Relaxed structures: Ge

In pure Ge, a fraction x of the Ge atoms was replaced by Si. Every composition used one cell of 8 atoms, and the atoms and the lattice relaxed.

Ge (Fd-3m), relaxed in PBE (VASP):
{"group": "Fd-3m", "origin": 2, "cell": {"a": 5.783}, "sites": [["Ge", "8b", 0.125, 0.125, 0.625]]}

SiGe7 (P-43m), relaxed in PBEsol (Quantum ESPRESSO):
{"group": "P-43m", "cell": {"a": 5.637}, "sites": [["Ge", "3c", 0, 0.5, 0.5], ["Ge", "4e", 0.247, 0.247, 0.753], ["Si", "1a", 0, 0, 0]]}

SiGe7 (P-43m), relaxed in PBE (VASP):
{"group": "P-43m", "cell": {"a": 5.738}, "sites": [["Ge", "3c", 0, 0.5, 0.5], ["Ge", "4e", 0.2466, 0.2466, 0.7534], ["Si", "1a", 0, 0, 0]]}

Si7Ge (P-43m), relaxed in PBEsol (Quantum ESPRESSO):
{"group": "P-43m", "cell": {"a": 5.458}, "sites": [["Ge", "1b", 0.5, 0.5, 0.5], ["Si", "3d", 0, 0, 0.5], ["Si", "4e", 0.2474, 0.2474, 0.7526]]}
